Nb4V2C3 (P31m)

The starting structure is that of Nb2C (P-3m1), with 1/3 of the Nb replaced by V in one ordered arrangement.

Method
The geometry is from r2SCAN (our DFT code, 500 eV cutoff) under symmetry constraints. Values from the hybrid HSE06 (our DFT code) and PBEsol (our DFT code) follow a separate relaxation.

Computing times, on virtual CPUs of a shared AMD EPYC server
Method | k-points | One run
r2SCAN (our DFT code) | 7×7×6 | 59 s on 1 CPU
PBEsol (our DFT code) | 7×7×6 | 32 s on 1 CPU
SCAN (VASP) | 7×7×6 | not given
mBEEF (VASP) | 7×7×6 | not given
HSE06 (our DFT code) | 7×7×6 | 77 s on 4 CPUs
HISS (our DFT code) | 7×7×6 | 98 s on 4 CPUs
One run is the wall time to compute the 9-atom cell from scratch, at fixed geometry with those k-points, plus any analysis of its bands, orbitals and charges, which differs between methods.

The formation energy's elemental references include diamond-cubic C. The resistivity is only the part that phonons cause in a perfect, ordered crystal, by the Boltzmann equation with harmonic phonons and no thermal expansion. In tests, half of 74 compounds measured 1.1 to 2 times r2SCAN's value, or 1.2 to 2.1 times PBEsol's, in part from their defects. A quarter measured more, carbides often several times as much, and a few about a third less than was computed. The mean over directions is the inverse of the mean conductivity, and is near a polycrystal's value. HSE06 tends to make a metal's bands too wide and its moments too large, so a GGA is often nearer to measurement.

Properties
Method | Formation energy (eV/atom) | Volume per atom (Å³) | Resistivity from phonons at 300 K (mean over directions), in μΩ cm | Bulk modulus (GPa)
r2SCAN | −0.558 | 13.06 | 30.3 | n/a
HSE06 | −0.601 | 12.82 | n/a | 245
PBEsol | −0.495 | 12.79 | 44.9 | 227

It has no band gap in r2SCAN, and the states at the Fermi level are mainly Nb d and V d. It has none in HSE06 or HISS either.

Stability
At 0 K, r2SCAN finds no imaginary vibration in a supercell of 108 atoms.

Structure
The crystal is trigonal (P31m). Its primitive cell in fractional coordinates:
a, b, c = 5.293, 5.293, 4.846 Å; α, β, γ = 90°, 90°, 120°
C 0.3383 0 0.0118
C 0.6617 0.6617 0.0118
C 0 0.3383 0.0118
V 0.6667 0.3333 0.238
V 0.3333 0.6667 0.238
Nb 0.6633 0 0.7437
Nb 0 0.6633 0.7437
Nb 0 0 0.2573
Nb 0.3367 0.3367 0.7437